Relaxed structures: LaSc3

In LaSc3, every Sc atom was replaced by Ti, Y or Hf. Each began in the structure of LaSc3, and the atoms and the lattice relaxed within its symmetry.

LaSc3 (P-6m2), relaxed in PBEsol (our DFT code):
{"group": "P-6m2", "cell": {"a": 3.372, "c": 10.628}, "sites": [["La", "1a", 0, 0, 0], ["Sc", "1b", 0, 0, 0.5], ["Sc", "2h", "1/3", "2/3", 0.2668]]}

LaSc3 (P-6m2), relaxed in vdW-DF2 (VASP):
{"group": "P-6m2", "cell": {"a": 3.488, "c": 10.881}, "sites": [["La", "1a", 0, 0, 0], ["Sc", "1b", 0, 0, 0.5], ["Sc", "2h", "1/3", "2/3", 0.2714]]}

LaSc3 (P-6m2), relaxed in r2SCAN+SOC (our DFT code):
{"group": "P-6m2", "cell": {"a": 3.437, "c": 10.83}, "sites": [["La", "1a", 0, 0, 0], ["Sc", "1b", 0, 0, 0.5], ["Sc", "2h", "1/3", "2/3", 0.2682]]}

LaSc3 (P-6m2), relaxed in HSEsol (our DFT code):
{"group": "P-6m2", "cell": {"a": 3.416, "c": 10.735}, "sites": [["La", "1a", 0, 0, 0], ["Sc", "1b", 0, 0, 0.5], ["Sc", "2h", "1/3", "2/3", 0.2696]]}

LaSc3 (P-6m2), relaxed in HSE06 (our DFT code):
{"group": "P-6m2", "cell": {"a": 3.454, "c": 10.886}, "sites": [["La", "1a", 0, 0, 0], ["Sc", "1b", 0, 0, 0.5], ["Sc", "2h", "1/3", "2/3", 0.2704]]}

LaTi3 (P-6m2), relaxed in PBEsol (our DFT code):
{"group": "P-6m2", "cell": {"a": 3.028, "c": 10.018}, "sites": [["La", "1a", 0, 0, 0], ["Ti", "1b", 0, 0, 0.5], ["Ti", "2h", "1/3", "2/3", 0.2814]]}

LaTi3 (P-6m2), relaxed in vdW-DF2 (VASP):
{"group": "P-6m2", "cell": {"a": 3.169, "c": 10.3}, "sites": [["La", "1a", 0, 0, 0], ["Ti", "1b", 0, 0, 0.5], ["Ti", "2h", "1/3", "2/3", 0.286]]}

LaTi3 (P-6m2), relaxed in r2SCAN+SOC (our DFT code):
{"group": "P-6m2", "cell": {"a": 3.065, "c": 10.205}, "sites": [["La", "1a", 0, 0, 0], ["Ti", "1b", 0, 0, 0.5], ["Ti", "2h", "1/3", "2/3", 0.2836]]}

LaTi3 (P-6m2), relaxed in HSEsol (our DFT code):
{"group": "P-6m2", "cell": {"a": 3.029, "c": 10.112}, "sites": [["La", "1a", 0, 0, 0], ["Ti", "1b", 0, 0, 0.5], ["Ti", "2h", "1/3", "2/3", 0.285]]}

LaTi3 (P-6m2), relaxed in HSE06 (our DFT code):
{"group": "P-6m2", "cell": {"a": 3.063, "c": 10.226}, "sites": [["La", "1a", 0, 0, 0], ["Ti", "1b", 0, 0, 0.5], ["Ti", "2h", "1/3", "2/3", 0.2858]]}

LaY3 (P-6m2), relaxed in PBEsol (our DFT code):
{"group": "P-6m2", "cell": {"a": 3.605, "c": 11.429}, "sites": [["La", "1a", 0, 0, 0], ["Y", "1b", 0, 0, 0.5], ["Y", "2h", "1/3", "2/3", 0.2564]]}

LaY3 (P-6m2), relaxed in vdW-DF2 (VASP):
{"group": "P-6m2", "cell": {"a": 3.739, "c": 11.772}, "sites": [["La", "1a", 0, 0, 0], ["Y", "1b", 0, 0, 0.5], ["Y", "2h", "1/3", "2/3", 0.2594]]}

LaY3 (P-6m2), relaxed in r2SCAN+SOC (our DFT code):
{"group": "P-6m2", "cell": {"a": 3.718, "c": 11.592}, "sites": [["La", "1a", 0, 0, 0], ["Y", "1b", 0, 0, 0.5], ["Y", "2h", "1/3", "2/3", 0.257]]}

LaY3 (P-6m2), relaxed in HSEsol (our DFT code):
{"group": "P-6m2", "cell": {"a": 3.698, "c": 11.414}, "sites": [["La", "1a", 0, 0, 0], ["Y", "1b", 0, 0, 0.5], ["Y", "2h", "1/3", "2/3", 0.2571]]}

LaY3 (P-6m2), relaxed in HSE06 (our DFT code):
{"group": "P-6m2", "cell": {"a": 3.74, "c": 11.587}, "sites": [["La", "1a", 0, 0, 0], ["Y", "1b", 0, 0, 0.5], ["Y", "2h", "1/3", "2/3", 0.2578]]}

LaHf3 (P-6m2), relaxed in r2SCAN (our DFT code):
{"group": "P-6m2", "cell": {"a": 3.258, "c": 10.847}, "sites": [["Hf", "1b", 0, 0, 0.5], ["Hf", "2h", "1/3", "2/3", 0.2736], ["La", "1a", 0, 0, 0]]}

LaHf3 (P-6m2), relaxed in PBEsol (our DFT code):
{"group": "P-6m2", "cell": {"a": 3.213, "c": 10.685}, "sites": [["Hf", "1b", 0, 0, 0.5], ["Hf", "2h", "1/3", "2/3", 0.2721], ["La", "1a", 0, 0, 0]]}

LaHf3 (P-6m2), relaxed in vdW-DF2 (VASP):
{"group": "P-6m2", "cell": {"a": 3.346, "c": 11.021}, "sites": [["Hf", "1b", 0, 0, 0.5], ["Hf", "2h", "1/3", "2/3", 0.2753], ["La", "1a", 0, 0, 0]]}

LaHf3 (P-6m2), relaxed in r2SCAN+SOC (our DFT code):
{"group": "P-6m2", "cell": {"a": 3.255, "c": 10.843}, "sites": [["Hf", "1b", 0, 0, 0.5], ["Hf", "2h", "1/3", "2/3", 0.2736], ["La", "1a", 0, 0, 0]]}

LaHf3 (P-6m2), relaxed in HSEsol (our DFT code):
{"group": "P-6m2", "cell": {"a": 3.25, "c": 10.766}, "sites": [["Hf", "1b", 0, 0, 0.5], ["Hf", "2h", "1/3", "2/3", 0.2737], ["La", "1a", 0, 0, 0]]}

LaHf3 (P-6m2), relaxed in HSE06 (our DFT code):
{"group": "P-6m2", "cell": {"a": 3.287, "c": 10.885}, "sites": [["Hf", "1b", 0, 0, 0.5], ["Hf", "2h", "1/3", "2/3", 0.2743], ["La", "1a", 0, 0, 0]]}

LaY3 (P-6m2), held on the lattice of LaSc3, relaxed in r2SCAN (our DFT code):
{"group": "P-6m2", "cell": {"a": 3.437, "c": 10.821}, "sites": [["La", "1a", 0, 0, 0], ["Y", "1b", 0, 0, 0.5], ["Y", "2h", "1/3", "2/3", 0.2539]]}

LaY3 (P-6m2), held on the lattice of LaSc3, relaxed in PBEsol (our DFT code):
{"group": "P-6m2", "cell": {"a": 3.372, "c": 10.629}, "sites": [["La", "1a", 0, 0, 0], ["Y", "1b", 0, 0, 0.5], ["Y", "2h", "1/3", "2/3", 0.2539]]}

LaY3 (P-6m2), held on the lattice of LaSc3, relaxed in vdW-DF2 (VASP):
{"group": "P-6m2", "cell": {"a": 3.489, "c": 10.881}, "sites": [["La", "1a", 0, 0, 0], ["Y", "1b", 0, 0, 0.5], ["Y", "2h", "1/3", "2/3", 0.2569]]}

LaY3 (P-6m2), held on the lattice of LaSc3, relaxed in r2SCAN+SOC (our DFT code):
{"group": "P-6m2", "cell": {"a": 3.437, "c": 10.83}, "sites": [["La", "1a", 0, 0, 0], ["Y", "1b", 0, 0, 0.5], ["Y", "2h", "1/3", "2/3", 0.254]]}

LaY3 (P-6m2), held on the lattice of LaSc3, relaxed in HSEsol (our DFT code):
{"group": "P-6m2", "cell": {"a": 3.416, "c": 10.736}, "sites": [["La", "1a", 0, 0, 0], ["Y", "1b", 0, 0, 0.5], ["Y", "2h", "1/3", "2/3", 0.2548]]}

LaY3 (P-6m2), held on the lattice of LaSc3, relaxed in HSE06 (our DFT code):
{"group": "P-6m2", "cell": {"a": 3.454, "c": 10.887}, "sites": [["La", "1a", 0, 0, 0], ["Y", "1b", 0, 0, 0.5], ["Y", "2h", "1/3", "2/3", 0.2551]]}
